Relaxed structures: YSc2Al2N5

One point defect at a time was put into YSc2Al2N5: Al vacancy (site 1 of 2); Sc vacancy (site 1 of 2); Sc vacancy (site 2 of 2). The perfect cell has 40 atoms. Its lattice was held, and the atoms relaxed.

YSc2Al2N5 (R3m), relaxed in PBEsol (VASP):
{"group": "R3m", "cell": {"a": 3.114, "c": 38.046}, "sites": [["Al", "3a", 0, 0, 0.4046], ["Al", "3a", 0, 0, 0.7987], ["N", "3a", 0, 0, 0.1018], ["N", "3a", 0, 0, 0.2982], ["N", "3a", 0, 0, 0.4948], ["N", "3a", 0, 0, 0.709], ["N", "3a", 0, 0, 0.8966], ["Sc", "3a", 0, 0, 0.1955], ["Sc", "3a", 0, 0, 0.5973], ["Y", "3a", 0, 0, 0.0036]]}

A neutral Al vacancy (site 1 of 2) in YSc2Al2N5 (R3m), 40-atom cell, spin-polarized, relaxed in PBEsol (VASP):
{"group": "R3m", "cell": {"a": 6.228, "c": 38.046}, "sites": [["Al", "3a", 0, 0, 0.5959], ["Al", "9b", 0.1674, 0.3348, 0.5349], ["Al", "9b", 0.1742, 0.3485, 0.926], ["N", "3a", 0, 0, 0.1042], ["N", "3a", 0, 0, 0.29], ["N", "3a", 0, 0, 0.5055], ["N", "3a", 0, 0, 0.7016], ["N", "3a", 0, 0, 0.8987], ["N", "9b", 0.0007, 0.5003, 0.7018], ["N", "9b", 0.0013, 0.5007, 0.1033], ["N", "9b", 0.0029, 0.5014, 0.2913], ["N", "9b", 0.0216, 0.5108, 0.5043], ["N", "9b", 0.1763, 0.3526, 0.233], ["Sc", "3a", 0, 0, 0.4035], ["Sc", "3a", 0, 0, 0.8028], ["Sc", "9b", 0.0061, 0.503, 0.807], ["Sc", "9b", 0.1676, 0.3353, 0.7361], ["Y", "3a", 0, 0, 0.9944], ["Y", "9b", 0.0006, 0.5003, 0.9962]]}

A neutral Sc vacancy (site 1 of 2) in YSc2Al2N5 (R3m), 40-atom cell, spin-polarized, relaxed in PBEsol (VASP):
{"group": "R3m", "cell": {"a": 6.228, "c": 38.046}, "sites": [["Al", "3a", 0, 0, 0.0961], ["Al", "3a", 0, 0, 0.7003], ["Al", "9b", 0.0022, 0.5011, 0.7012], ["Al", "9b", 0.1691, 0.3382, 0.4287], ["N", "3a", 0, 0, 0.0053], ["N", "3a", 0, 0, 0.2026], ["N", "3a", 0, 0, 0.3983], ["N", "3a", 0, 0, 0.6032], ["N", "3a", 0, 0, 0.7911], ["N", "9b", 0.0005, 0.5002, 0.3981], ["N", "9b", 0.0053, 0.5026, 0.7902], ["N", "9b", 0.02, 0.51, 0.1998], ["N", "9b", 0.168, 0.336, 0.3395], ["N", "9b", 0.1744, 0.3489, 0.9391], ["Sc", "3a", 0, 0, 0.3053], ["Sc", "9b", 0.167, 0.3341, 0.2361], ["Sc", "9b", 0.1696, 0.3393, 0.6359], ["Y", "3a", 0, 0, 0.4938], ["Y", "9b", 0.0028, 0.5014, 0.4986]]}

A neutral Sc vacancy (site 2 of 2) in YSc2Al2N5 (R3m), 40-atom cell, spin-polarized, relaxed in PBEsol (VASP):
{"group": "R3m", "cell": {"a": 6.228, "c": 38.046}, "sites": [["Al", "3a", 0, 0, 0.0935], ["Al", "3a", 0, 0, 0.7017], ["Al", "9b", 0.0019, 0.5009, 0.0951], ["Al", "9b", 0.1749, 0.3498, 0.032], ["N", "3a", 0, 0, 0.0055], ["N", "3a", 0, 0, 0.2023], ["N", "3a", 0, 0, 0.3982], ["N", "3a", 0, 0, 0.6042], ["N", "3a", 0, 0, 0.7914], ["N", "9b", 0.0014, 0.5007, 0.3993], ["N", "9b", 0.0015, 0.5007, 0.2012], ["N", "9b", 0.0163, 0.5082, 0.6019], ["N", "9b", 0.1675, 0.335, 0.124], ["N", "9b", 0.1724, 0.3448, 0.341], ["Sc", "3a", 0, 0, 0.9019], ["Sc", "9b", 0.0053, 0.5027, 0.9044], ["Sc", "9b", 0.1671, 0.3342, 0.6379], ["Y", "3a", 0, 0, 0.4971], ["Y", "9b", 0.1673, 0.3345, 0.8297]]}
